Relaxed structures: SnGeTe2

One point defect at a time was put into SnGeTe2: Te-on-Ge antisite (site 1 of 3); Ge vacancy (site 2 of 3); Ge-on-Sn antisite (site 3 of 3). The perfect cell has 36 atoms. Its lattice was held, and the atoms relaxed.

A neutral Te-on-Ge antisite (site 1 of 3) in SnGeTe2 (C2), 36-atom cell, relaxed in r2SCAN:
36
Lattice="1.2001 -6.8405 7.0663 1.2001 6.8405 7.0663 -10.1266 0 7.1595" pbc="T T T"
Ge -1.288 -2.151 3.549
Te -0.041 -0.314 5.308
Te -3.882 2.18 5.389
Te -0.047 4.389 5.357
Ge -2.509 -4.261 7.054
Te -6.351 -2.172 7.128
Ge 1.163 -2.151 7.056
Sn -2.589 0.126 7.089
Ge 1.133 2.579 7.109
Te -1.329 -2.451 8.807
Te -1.267 2.19 8.803
Te -8.82 2.18 8.868
Te -5.169 4.358 8.85
Te -1.334 6.526 8.856
Te -4.99 -0.124 9.127
Sn -3.883 -6.677 10.639
Sn -0.088 -4.469 10.615
Sn -0.088 0.16 10.615
Sn -3.933 2.332 10.649
Sn -7.569 -4.508 10.674
Sn -7.619 0.164 10.684
Ge -3.836 -2.054 10.769
Te 1.092 2.19 12.427
Te -2.507 4.427 12.401
Te -6.333 -2.482 12.473
Te -2.562 -0.271 12.493
Te -6.435 2.227 12.461
Sn -8.913 -6.714 14.234
Ge -5.151 -4.3 14.195
Ge -1.338 -2.151 14.174
Sn -5.151 0.178 14.195
Te -7.74 -0.271 15.897
Te -3.867 2.227 15.928
Te -7.795 4.427 15.988
Ge -6.465 -2.054 17.621
Te -5.311 -0.124 19.263

A neutral Te-on-Ge antisite (site 1 of 3) in SnGeTe2 (C2), 36-atom cell, relaxed in PBEsol:
36
Lattice="1.2303 -6.5482 7.007 1.2303 6.5482 7.007 -9.9914 0 7.0333" pbc="T T T"
Ge -1.255 -2.072 3.508
Te -0.072 -4.339 5.296
Te 0.023 -0.183 5.294
Te 0.015 4.243 5.304
Ge -2.448 -4.243 7.03
Te -6.251 -2.167 7.025
Sn -2.515 0.122 7.003
Ge 1.168 2.305 6.993
Te -1.295 -2.306 8.719
Te -1.208 2.209 8.727
Te -5.049 4.242 8.74
Te -1.303 6.365 8.729
Te -4.915 -4.39 8.786
Te -4.963 -0.068 8.866
Sn -7.469 -4.368 10.523
Sn -0.025 -4.345 10.515
Sn -7.531 0.063 10.501
Sn -0.025 0.104 10.515
Sn -3.802 2.18 10.533
Sn -3.74 -6.485 10.555
Ge -3.744 -2.036 10.574
Te -2.59 -4.31 12.317
Te -6.222 -2.306 12.316
Te -2.483 -0.199 12.325
Te -6.357 2.158 12.27
Te -2.386 4.246 12.265
Ge -5.021 -4.207 14.032
Ge -8.754 -2.129 14.048
Ge -1.287 -2.129 14.015
Sn -5.021 0.097 14.032
Sn -8.756 -6.427 14.054
Te -7.451 -4.31 15.746
Te -7.558 -0.199 15.738
Te -7.655 4.246 15.798
Ge -6.297 -2.036 17.489
Te -5.078 -0.068 19.197

A neutral Ge vacancy (site 2 of 3) in SnGeTe2 (C2), 36-atom cell, relaxed in r2SCAN:
35
Lattice="1.2001 -6.8405 7.0663 1.2001 6.8405 7.0663 -10.1266 0 7.1595" pbc="T T T"
Ge -1.196 -2.131 3.413
Te -0.073 -0.252 5.257
Te -3.854 2.199 5.32
Te -7.451 -0.149 5.442
Te -0.075 4.368 5.391
Ge -6.24 -2.011 7.044
Ge -2.575 -4.28 7.097
Sn -2.575 0.199 7.097
Ge 1.089 -2.011 7.151
Te -1.336 -2.428 8.771
Te -8.807 2.215 8.844
Te -5.076 4.368 8.804
Te -1.285 6.557 8.819
Te -5.077 -0.252 8.938
Te -1.297 2.199 8.875
Sn -3.885 -6.724 10.574
Sn -0.067 -4.424 10.641
Sn -3.884 2.417 10.62
Sn -7.639 -4.496 10.677
Sn -0.065 0.116 10.687
Sn -7.639 0.232 10.677
Ge -3.955 -2.131 10.782
Te -2.665 -0.284 12.442
Te 1.095 2.201 12.411
Te -6.32 -2.488 12.465
Te -6.471 2.215 12.511
Te -2.615 4.413 12.49
Sn -8.836 -6.696 14.159
Ge -5.197 -4.397 14.184
Ge -1.375 -2.232 14.164
Ge -8.881 2.444 14.236
Sn -5.241 0.145 14.262
Te -7.827 -0.149 15.912
Te -3.845 2.201 15.916
Te -7.758 4.352 15.955

A neutral Ge vacancy (site 2 of 3) in SnGeTe2 (C2), 36-atom cell, relaxed in PBEsol:
35
Lattice="1.2303 -6.5482 7.007 1.2303 6.5482 7.007 -9.9914 0 7.0333" pbc="T T T"
Ge -1.22 -2.082 3.44
Te -0.096 -4.298 5.268
Te -0.009 -0.167 5.269
Te -0.032 4.25 5.325
Te -7.391 -0.055 5.383
Ge -2.51 -4.267 7.016
Ge -6.203 -2.084 6.99
Ge 1.182 -2.084 7.041
Sn -2.51 0.163 7.016
Ge -2.51 4.306 7.016
Te -1.315 -2.277 8.696
Te -4.988 4.25 8.707
Te -1.27 6.403 8.733
Te -4.925 -4.298 8.764
Te -5.012 -0.167 8.763
Te -1.19 2.226 8.773
Sn -7.506 -4.338 10.532
Sn -0.016 -4.316 10.521
Sn -7.506 0.145 10.532
Sn -3.775 2.232 10.517
Ge -3.801 -2.082 10.592
Sn 0.027 -0.035 10.619
Te -2.601 -4.322 12.265
Te -6.219 -2.297 12.325
Te -2.521 -0.145 12.305
Te -2.476 4.271 12.343
Te -6.315 2.22 12.351
Sn -8.738 -6.441 14.002
Ge -5.111 -4.396 13.959
Sn -5.044 0.107 14.069
Ge -8.67 2.152 14.113
Te -7.467 -4.328 15.721
Te -7.621 -0.055 15.682
Te -7.563 4.251 15.747
Sn -2.587 -0.035 17.427

A neutral Ge-on-Sn antisite (site 3 of 3) in SnGeTe2 (C2), 36-atom cell, relaxed in r2SCAN:
36
Lattice="1.2001 -6.8405 7.0663 1.2001 6.8405 7.0663 -10.1266 0 7.1595" pbc="T T T"
Ge -1.32 -2.111 3.587
Te -0.031 -0.283 5.32
Te -3.904 2.212 5.374
Te 0.006 4.356 5.382
Sn 1.194 -6.656 7.067
Ge -2.575 -4.284 7.097
Ge -6.401 -2.106 7.141
Sn -2.575 0.176 7.097
Te -1.383 -2.464 8.819
Te -1.247 2.212 8.82
Te -5.157 4.356 8.813
Te -5.12 -0.283 8.874
Te -8.828 2.224 8.883
Te -1.349 6.539 8.862
Sn -3.899 -6.66 10.645
Sn -0.086 -4.465 10.625
Ge -3.83 -2.111 10.607
Sn -0.051 0.18 10.616
Sn -3.865 2.375 10.636
Ge -7.639 -4.324 10.677
Sn -7.639 0.187 10.677
Te -6.423 -2.51 12.424
Te -2.601 -0.301 12.399
Te 1.161 2.229 12.379
Te -2.568 4.377 12.442
Te -6.409 6.565 12.438
Te -6.45 2.224 12.471
Ge -5.172 -4.317 14.163
Ge -8.877 -2.106 14.213
Ge -1.375 -2.124 14.164
Sn -5.145 0.185 14.194
Ge -8.906 2.524 14.258
Te -3.911 2.229 15.949
Te -7.668 -0.275 15.982
Te -7.654 4.33 15.996
Ge -6.439 -2.1 17.743

A neutral Ge-on-Sn antisite (site 3 of 3) in SnGeTe2 (C2), 36-atom cell, relaxed in PBEsol:
36
Lattice="1.2303 -6.5482 7.007 1.2303 6.5482 7.007 -9.9914 0 7.0333" pbc="T T T"
Ge -1.255 -2.063 3.518
Te -0.007 -4.338 5.27
Te 0.017 -0.201 5.295
Te 0.041 4.209 5.332
Ge -2.51 -4.208 7.016
Ge -6.283 -2.069 6.998
Sn -2.51 0.137 7.016
Te -1.31 -2.324 8.716
Te -5.037 -0.201 8.737
Te -1.182 2.202 8.744
Te -5.062 4.209 8.699
Te -1.29 6.335 8.749
Te -5.014 -4.338 8.762
Sn -3.794 -6.433 10.504
Sn -0.024 -4.34 10.524
Ge -7.506 -4.244 10.532
Ge -3.766 -2.063 10.514
Sn -7.506 0.108 10.532
Sn 0.004 0.115 10.534
Sn -3.766 2.208 10.515
Te -2.608 -4.346 12.294
Te -6.272 -2.392 12.269
Te -2.5 -0.213 12.29
Te -6.341 2.212 12.31
Te -2.48 4.224 12.323
Te -6.27 6.394 12.28
Ge -5.038 -4.249 14.011
Ge -1.28 -2.104 14.023
Sn -5.026 0.133 14.019
Sn -8.756 -6.415 14.053
Ge -8.729 -2.069 14.067
Ge -8.743 2.3 14.06
Te -7.44 -4.336 15.762
Te -7.511 -0.154 15.792
Te -7.51 4.157 15.803
Ge -6.276 -2.032 17.539
